Tetragonal Ta2Ge3 from first principles

Ta2Ge3 was derived from W2Ge3 (I4/mmm; itself made from Ru2Al3 by substitution) by replacing W by Ta.

r2SCAN: meta-GGA DFT, gave the structure
PBEsol: plane-wave DFT, relaxed for itself

Computing times, on virtual CPUs of a shared AMD EPYC server
Method | k-points | One run
r2SCAN | 11×11×11 | 59 s on 1 CPU
PBEsol | 11×11×11 | 24 s on 1 CPU
r2SCAN+SOC | 11×11×11 | 1.8 min on 1 CPU
HSE06 | 9×9×9 | 43 s on 6 CPUs
One run is the wall time to compute the 5-atom cell from scratch, at fixed geometry with those k-points, plus any analysis of its bands, orbitals and charges, which differs between methods.

The plasma energy is the unscreened one, from the bands' slopes on the Fermi surface, which was sampled on a fine grid of its own, and not on the k-mesh. It is not the plasmon's energy, which is shifted by transitions between bands. Among metals that have been measured, Drude fits to optical data mostly come within 10% of such values for simple and noble metals. They are up to about 40% lower for transition metals and their compounds, and lower still for strongly correlated ones. The mean over directions is a root mean square, and can be far from the value in any one direction: here the values in the basal plane and along c differ by a factor of up to 1.6. Spin-orbit coupling can matter with Ta: in tests on metals with 5d elements, it lowered the plasma energy by 5% typically and 17% at most. The resistivity is only the part that phonons cause in a perfect, ordered crystal, by the Boltzmann equation with harmonic phonons and no thermal expansion. In tests, half of 74 compounds measured 1.1 to 2 times r2SCAN's value, or 1.2 to 2.1 times PBEsol's, in part from their defects. A quarter measured more, carbides often several times as much, and a few about a third less than was computed. Spin-orbit coupling is left out, and can matter with Ta: in tests with Ta, W, Re, Ir and Pt, leaving it out put the resistivity 4 to 36% low. The mean over directions is the inverse of the mean conductivity, and is near a polycrystal's value.

The crystal is tetragonal, I4/mmm (No. 139), with a = 3.376 Å, c = 14.326 Å. Its sites are Ge 2a (0, 0, 0), 4e (0, 0, 0.1976); Ta 4e (0, 0, 0.3983).

Property | r2SCAN | PBEsol
Formation energy (eV/atom) | −0.031 | −0.152
Volume per atom (Å³) | 16.33 | 16.05
Resistivity from phonons at 300 K (mean over directions), in μΩ cm | n/a | 40.0
Drude plasma energy (mean over directions), in eV | 4.41 | 4.46

It has no band gap in r2SCAN, and the states at the Fermi level are mainly Ta d. It has none in HSE06 either.

At 0 K, PBEsol finds no imaginary vibration in a supercell of 320 atoms.